Relaxed structures: WSe2

In WSe2, a fraction x of the Se atoms was replaced by Te. Every composition used one cell of 12 atoms with 8 of these sites, and the atoms and the lattice relaxed.

W4TeSe7 (Cm), relaxed in r2SCAN+rVV10:
{"group": "Cm", "cell": {"a": 27.306, "b": 3.329, "c": 5.76, "beta": 102.15}, "sites": [["Se", "2a", 0.0611, 0, 0.3945], ["Se", "2a", 0.0613, 0.5, 0.8942], ["Se", "2a", 0.1852, 0.5, 0.0189], ["Se", "2a", 0.1854, 0, 0.5173], ["Se", "2a", 0.316, 0.5, 0.4832], ["Se", "2a", 0.4394, 0, 0.1052], ["Se", "2a", 0.4409, 0.5, 0.6089], ["Te", "2a", 0.3076, 0, 0.9744], ["W", "2a", 0.1232, 0.5, 0.2898], ["W", "2a", 0.1234, 0, 0.7894], ["W", "2a", 0.3782, 0, 0.7078], ["W", "2a", 0.3784, 0.5, 0.2162]]}

W4TeSe7 (Cm), relaxed in rVV10:
{"group": "Cm", "cell": {"a": 27.387, "b": 3.382, "c": 5.85, "beta": 102.32}, "sites": [["Se", "2a", 0.0601, 0, 0.3935], ["Se", "2a", 0.0603, 0.5, 0.8933], ["Se", "2a", 0.1862, 0.5, 0.0203], ["Se", "2a", 0.1864, 0, 0.5184], ["Se", "2a", 0.315, 0.5, 0.482], ["Se", "2a", 0.4404, 0, 0.1061], ["Se", "2a", 0.4419, 0.5, 0.6099], ["Te", "2a", 0.3066, 0, 0.9732], ["W", "2a", 0.1231, 0.5, 0.2901], ["W", "2a", 0.1234, 0, 0.7895], ["W", "2a", 0.3782, 0, 0.7076], ["W", "2a", 0.3784, 0.5, 0.2161]]}

W4Te5Se3 (Cm), relaxed in rVV10:
{"group": "Cm", "cell": {"a": 28.56, "b": 3.503, "c": 6.046, "beta": 100.93}, "sites": [["Se", "2a", 0.186, 0.5, 0.0022], ["Se", "2a", 0.3162, 0.5, 0.4979], ["Se", "2a", 0.4317, 0, 0.1019], ["Te", "2a", 0.0599, 0.5, 0.8896], ["Te", "2a", 0.0617, 0, 0.3911], ["Te", "2a", 0.1943, 0, 0.5101], ["Te", "2a", 0.306, 0, 0.9922], ["Te", "2a", 0.4411, 0.5, 0.6121], ["W", "2a", 0.1276, 0, 0.7888], ["W", "2a", 0.1278, 0.5, 0.279], ["W", "2a", 0.3736, 0, 0.7184], ["W", "2a", 0.3739, 0.5, 0.2168]]}
